Relaxed structures: Zn4S2SeTe

A uniaxial stress strained Zn4S2SeTe along [0001]. Positive strain is tensile. Indices refer to the conventional cell of the ordered crystal (P3m1). The atoms and the rest of the lattice relaxed, so that the only stress is the imposed one.

Zn4S2SeTe (P3m1), -2% uniaxial strain along [0001], relaxed in r2SCAN (VASP):
{"group": "P3m1", "cell": {"a": 4.004, "c": 25.66}, "sites": [["S", "1b", "1/3", "2/3", 0.0278], ["S", "1b", "1/3", "2/3", 0.7696], ["S", "1c", "2/3", "1/3", 0.4119], ["S", "1c", "2/3", "1/3", 0.6537], ["Se", "1b", "1/3", "2/3", 0.2916], ["Se", "1b", "1/3", "2/3", 0.5335], ["Te", "1c", "2/3", "1/3", 0.1591], ["Te", "1c", "2/3", "1/3", 0.9007], ["Zn", "1b", "1/3", "2/3", 0.1176], ["Zn", "1b", "1/3", "2/3", 0.3868], ["Zn", "1b", "1/3", "2/3", 0.6287], ["Zn", "1b", "1/3", "2/3", 0.8593], ["Zn", "1c", "2/3", "1/3", 0.0026], ["Zn", "1c", "2/3", "1/3", 0.2607], ["Zn", "1c", "2/3", "1/3", 0.5023], ["Zn", "1c", "2/3", "1/3", 0.7443]]}

Zn4S2SeTe (P3m1), -2% uniaxial strain along [0001], relaxed in PBEsol (GPAW):
{"group": "P3m1", "cell": {"a": 3.975, "c": 25.486}, "sites": [["S", "1b", "1/3", "2/3", 0.0277], ["S", "1b", "1/3", "2/3", 0.7696], ["S", "1c", "2/3", "1/3", 0.4116], ["S", "1c", "2/3", "1/3", 0.6536], ["Se", "1b", "1/3", "2/3", 0.2914], ["Se", "1b", "1/3", "2/3", 0.5335], ["Te", "1c", "2/3", "1/3", 0.1591], ["Te", "1c", "2/3", "1/3", 0.901], ["Zn", "1b", "1/3", "2/3", 0.1176], ["Zn", "1b", "1/3", "2/3", 0.3868], ["Zn", "1b", "1/3", "2/3", 0.6288], ["Zn", "1b", "1/3", "2/3", 0.8595], ["Zn", "1c", "2/3", "1/3", 0.0028], ["Zn", "1c", "2/3", "1/3", 0.2606], ["Zn", "1c", "2/3", "1/3", 0.5022], ["Zn", "1c", "2/3", "1/3", 0.7444]]}

Zn4S2SeTe (P3m1), -1% uniaxial strain along [0001], relaxed in r2SCAN (VASP):
{"group": "P3m1", "cell": {"a": 3.994, "c": 25.922}, "sites": [["S", "1b", "1/3", "2/3", 0.0284], ["S", "1b", "1/3", "2/3", 0.7698], ["S", "1c", "2/3", "1/3", 0.4121], ["S", "1c", "2/3", "1/3", 0.6538], ["Se", "1b", "1/3", "2/3", 0.2919], ["Se", "1b", "1/3", "2/3", 0.5336], ["Te", "1c", "2/3", "1/3", 0.1595], ["Te", "1c", "2/3", "1/3", 0.901], ["Zn", "1b", "1/3", "2/3", 0.1177], ["Zn", "1b", "1/3", "2/3", 0.3864], ["Zn", "1b", "1/3", "2/3", 0.6281], ["Zn", "1b", "1/3", "2/3", 0.859], ["Zn", "1c", "2/3", "1/3", 0.0025], ["Zn", "1c", "2/3", "1/3", 0.2605], ["Zn", "1c", "2/3", "1/3", 0.5019], ["Zn", "1c", "2/3", "1/3", 0.7438]]}

Zn4S2SeTe (P3m1), -1% uniaxial strain along [0001], relaxed in PBEsol (GPAW):
{"group": "P3m1", "cell": {"a": 3.964, "c": 25.746}, "sites": [["S", "1b", "1/3", "2/3", 0.028], ["S", "1b", "1/3", "2/3", 0.77], ["S", "1c", "2/3", "1/3", 0.4119], ["S", "1c", "2/3", "1/3", 0.654], ["Se", "1b", "1/3", "2/3", 0.2917], ["Se", "1b", "1/3", "2/3", 0.5337], ["Te", "1c", "2/3", "1/3", 0.1593], ["Te", "1c", "2/3", "1/3", 0.9013], ["Zn", "1b", "1/3", "2/3", 0.1173], ["Zn", "1b", "1/3", "2/3", 0.3864], ["Zn", "1b", "1/3", "2/3", 0.6284], ["Zn", "1b", "1/3", "2/3", 0.8593], ["Zn", "1c", "2/3", "1/3", 0.0025], ["Zn", "1c", "2/3", "1/3", 0.2601], ["Zn", "1c", "2/3", "1/3", 0.5019], ["Zn", "1c", "2/3", "1/3", 0.7442]]}

Zn4S2SeTe (P3m1), +1% uniaxial strain along [0001], relaxed in r2SCAN (VASP):
{"group": "P3m1", "cell": {"a": 3.976, "c": 26.446}, "sites": [["S", "1b", "1/3", "2/3", 0.0287], ["S", "1b", "1/3", "2/3", 0.7708], ["S", "1c", "2/3", "1/3", 0.4127], ["S", "1c", "2/3", "1/3", 0.6547], ["Se", "1b", "1/3", "2/3", 0.292], ["Se", "1b", "1/3", "2/3", 0.5343], ["Te", "1c", "2/3", "1/3", 0.1594], ["Te", "1c", "2/3", "1/3", 0.9015], ["Zn", "1b", "1/3", "2/3", 0.1168], ["Zn", "1b", "1/3", "2/3", 0.3856], ["Zn", "1b", "1/3", "2/3", 0.6279], ["Zn", "1b", "1/3", "2/3", 0.8589], ["Zn", "1c", "2/3", "1/3", 0.0019], ["Zn", "1c", "2/3", "1/3", 0.2595], ["Zn", "1c", "2/3", "1/3", 0.5016], ["Zn", "1c", "2/3", "1/3", 0.7437]]}

Zn4S2SeTe (P3m1), +1% uniaxial strain along [0001], relaxed in PBEsol (GPAW):
{"group": "P3m1", "cell": {"a": 3.945, "c": 26.266}, "sites": [["S", "1b", "1/3", "2/3", 0.0287], ["S", "1b", "1/3", "2/3", 0.7708], ["S", "1c", "2/3", "1/3", 0.4125], ["S", "1c", "2/3", "1/3", 0.6546], ["Se", "1b", "1/3", "2/3", 0.2921], ["Se", "1b", "1/3", "2/3", 0.5343], ["Te", "1c", "2/3", "1/3", 0.1596], ["Te", "1c", "2/3", "1/3", 0.9017], ["Zn", "1b", "1/3", "2/3", 0.1168], ["Zn", "1b", "1/3", "2/3", 0.3857], ["Zn", "1b", "1/3", "2/3", 0.6279], ["Zn", "1b", "1/3", "2/3", 0.8589], ["Zn", "1c", "2/3", "1/3", 0.0019], ["Zn", "1c", "2/3", "1/3", 0.2594], ["Zn", "1c", "2/3", "1/3", 0.5013], ["Zn", "1c", "2/3", "1/3", 0.7438]]}

Zn4S2SeTe (P3m1), +2% uniaxial strain along [0001], relaxed in r2SCAN (VASP):
{"group": "P3m1", "cell": {"a": 3.968, "c": 26.707}, "sites": [["S", "1b", "1/3", "2/3", 0.029], ["S", "1b", "1/3", "2/3", 0.771], ["S", "1c", "2/3", "1/3", 0.4129], ["S", "1c", "2/3", "1/3", 0.6549], ["Se", "1b", "1/3", "2/3", 0.2922], ["Se", "1b", "1/3", "2/3", 0.5345], ["Te", "1c", "2/3", "1/3", 0.1595], ["Te", "1c", "2/3", "1/3", 0.9016], ["Zn", "1b", "1/3", "2/3", 0.1166], ["Zn", "1b", "1/3", "2/3", 0.3855], ["Zn", "1b", "1/3", "2/3", 0.6277], ["Zn", "1b", "1/3", "2/3", 0.8587], ["Zn", "1c", "2/3", "1/3", 0.0017], ["Zn", "1c", "2/3", "1/3", 0.2593], ["Zn", "1c", "2/3", "1/3", 0.5014], ["Zn", "1c", "2/3", "1/3", 0.7434]]}

Zn4S2SeTe (P3m1), +2% uniaxial strain along [0001], relaxed in PBEsol (GPAW):
{"group": "P3m1", "cell": {"a": 3.935, "c": 26.526}, "sites": [["S", "1b", "1/3", "2/3", 0.029], ["S", "1b", "1/3", "2/3", 0.7711], ["S", "1c", "2/3", "1/3", 0.4127], ["S", "1c", "2/3", "1/3", 0.655], ["Se", "1b", "1/3", "2/3", 0.2922], ["Se", "1b", "1/3", "2/3", 0.5345], ["Te", "1c", "2/3", "1/3", 0.1598], ["Te", "1c", "2/3", "1/3", 0.9019], ["Zn", "1b", "1/3", "2/3", 0.1166], ["Zn", "1b", "1/3", "2/3", 0.3854], ["Zn", "1b", "1/3", "2/3", 0.6276], ["Zn", "1b", "1/3", "2/3", 0.8588], ["Zn", "1c", "2/3", "1/3", 0.0016], ["Zn", "1c", "2/3", "1/3", 0.259], ["Zn", "1c", "2/3", "1/3", 0.5011], ["Zn", "1c", "2/3", "1/3", 0.7436]]}

Zn4S2SeTe (P3m1), +2% uniaxial strain along [0001], other dimensions held, relaxed in r2SCAN (VASP):
{"group": "P3m1", "cell": {"a": 3.985, "c": 26.707}, "sites": [["S", "1b", "1/3", "2/3", 0.0289], ["S", "1b", "1/3", "2/3", 0.771], ["S", "1c", "2/3", "1/3", 0.4129], ["S", "1c", "2/3", "1/3", 0.6548], ["Se", "1b", "1/3", "2/3", 0.2921], ["Se", "1b", "1/3", "2/3", 0.5344], ["Te", "1c", "2/3", "1/3", 0.1594], ["Te", "1c", "2/3", "1/3", 0.9015], ["Zn", "1b", "1/3", "2/3", 0.1167], ["Zn", "1b", "1/3", "2/3", 0.3855], ["Zn", "1b", "1/3", "2/3", 0.6278], ["Zn", "1b", "1/3", "2/3", 0.8588], ["Zn", "1c", "2/3", "1/3", 0.0018], ["Zn", "1c", "2/3", "1/3", 0.2594], ["Zn", "1c", "2/3", "1/3", 0.5015], ["Zn", "1c", "2/3", "1/3", 0.7434]]}

Zn4S2SeTe (P3m1), +2% uniaxial strain along [0001], other dimensions held, relaxed in PBEsol (GPAW):
{"group": "P3m1", "cell": {"a": 3.954, "c": 26.526}, "sites": [["S", "1b", "1/3", "2/3", 0.0289], ["S", "1b", "1/3", "2/3", 0.7711], ["S", "1c", "2/3", "1/3", 0.4127], ["S", "1c", "2/3", "1/3", 0.6549], ["Se", "1b", "1/3", "2/3", 0.2921], ["Se", "1b", "1/3", "2/3", 0.5344], ["Te", "1c", "2/3", "1/3", 0.1596], ["Te", "1c", "2/3", "1/3", 0.9017], ["Zn", "1b", "1/3", "2/3", 0.1168], ["Zn", "1b", "1/3", "2/3", 0.3855], ["Zn", "1b", "1/3", "2/3", 0.6277], ["Zn", "1b", "1/3", "2/3", 0.8589], ["Zn", "1c", "2/3", "1/3", 0.0017], ["Zn", "1c", "2/3", "1/3", 0.2592], ["Zn", "1c", "2/3", "1/3", 0.5012], ["Zn", "1c", "2/3", "1/3", 0.7437]]}
